Magnetic moments of Na2Co3TaO8 (P1)

The starting structure is that of Li2Cr3NbO8 (P63mc), with Cr replaced by Co, Nb replaced by Ta, and Li replaced by Na.

Method
VASP relaxed the atoms and the lattice in PBE+U, with PBE PAW potentials (O, Na_pv, Co, Ta_pv), a 520 eV cutoff, Gaussian smearing of 0.05 eV, U = 3.32 eV on Co d and 5×5×3 k-points along the computed cell's own vectors. r2SCAN was run once at that geometry, with no U, from the same starting spins. The spins are collinear and spin–orbit coupling is left out, so no moment has an orbital part. An atom's moment is the part within a sphere round it, so the atoms' moments needn't add up to the cell's. In a test, such moments on V to Ni lay typically 0.2 to 0.4 μB from measured ordered moments. In a test, a search of spin orders like the one below ended with antiparallel spins for three in four known antiferromagnets, and with parallel ones for seven in eight ferromagnets.

Computing times, on virtual CPUs of a shared Intel Xeon server
Method | k-points | Work | Runs | Total CPU time
PBE+U (VASP) | 5×5×3 | 1 cell of 28 atoms, relaxed | 31 | 51 h
r2SCAN (VASP) | 5×5×3 | 1 cell of 28 atoms, fixed geometry | 1 | 3.9 h
A total includes any relaxation, mostly from another method's geometry, and further runs for band edges, spin states, other properties or references, whose cells and meshes can differ.

A machine-learned potential finds that the relaxed structure, once disturbed, distorts and gains about 43 meV per atom or more. The relaxed crystal lies within 0.1 Å of the higher symmetry Cc. In a test of crystals so near a higher symmetry, about one in twenty had stopped over 1 meV per atom short of its minimum. The PBE+U formation energy is against the pure elements, each relaxed by the same method but with no U on Co. It includes the fitted corrections of Wang et al. (2021) that the Materials Project uses: −0.687 eV for each O and −1.638 eV for each Co. In a test on known compounds, such values lay typically 0.05 eV per atom from measured enthalpies, and over 0.18 in one case of ten. It doesn't show whether the crystal is stable against other compounds.

Structure
The crystal is triclinic (P1). Its 28-atom cell in fractional coordinates:
a, b, c = 6.376, 6.387, 10.081 Å; α, β, γ = 90.58°, 90.9°, 124.73°
O 0.1367 0.7915 0.5832
O 0.0457 0.5014 0.3404
O 0.3531 0.6422 0.125
O 0.9898 0.0058 0.2709
O 0.0069 0.9889 0.7701
O 0.1739 0.3681 0.6011
O 0.446 0.954 0.3317
O 0.4863 0.5678 0.3588
O 0.3661 0.1673 0.099
O 0.6337 0.9039 0.5867
O 0.5713 0.4899 0.8593
O 0.5025 0.0476 0.8404
O 0.6415 0.3527 0.6255
O 0.9008 0.6326 0.0877
O 0.9555 0.4456 0.8318
O 0.7995 0.1429 0.0852
Na 0.3561 0.6577 0.9012
Na 0.9826 0.9799 0.9864
Na 0.9837 0.9873 0.4875
Na 0.6557 0.3544 0.4014
Co 0.1695 0.8147 0.2093
Co 0.1898 0.3541 0.2293
Co 0.6469 0.868 0.2309
Co 0.355 0.1986 0.7307
Co 0.8721 0.6477 0.7298
Co 0.8121 0.1694 0.7097
Ta 0.3054 0.6614 0.497
Ta 0.662 0.3048 0.9973

Spin moments in μB, in the same order of atoms:
PBE+U: 0.03 0.21 0.08 0.04 −0.04 −0.09 0.05 0.05 0.09 −0.17 −0.06 −0.21 −0.09 0.17 −0.05 −0.02 0.00 0.00 0.00 0.00 3.04 3.01 −2.97 −3.00 2.97 −3.04 −0.01 0.02
r2SCAN: 0.03 0.22 0.08 0.04 −0.04 −0.09 0.07 0.06 0.09 −0.20 −0.07 −0.22 −0.09 0.20 −0.07 −0.02 0.00 0.00 0.00 0.00 2.99 2.93 −2.89 −2.93 2.89 −2.98 −0.01 0.01

Results
Net spin moment of the 28-atom cell: PBE+U gives 0.00 μB, r2SCAN gives 0.00 μB
Formation energy: PBE+U gives −1.879 eV/atom
Volume: PBE+U gives 12.04 Å³ per atom

In PBE+U the state given has antiparallel spins that cancel, and a gap at the computed k-points. Its spins started with sizes of 4 μB on Co. The crystal was first relaxed from a start with parallel spins, and two other patterns of signs were then tried at that geometry. The lower lay 49 meV per atom of Co below the first state, so it was relaxed in its turn and is the one given. The first had parallel spins, with a net moment of 24.00 μB for this cell. An order that wasn't tried may lie lower. The same was done from low starting moments on Co, which ended 29 meV per atom higher, with no moment on Co. The relaxation kept the symmetry of the atoms and their starting spins. Any distortions of under 0.02 Å were then averaged out. The crystal started in the space group P63mc and ended in P1. That change may belong to this one state at 0 K, and need not be seen in a sample.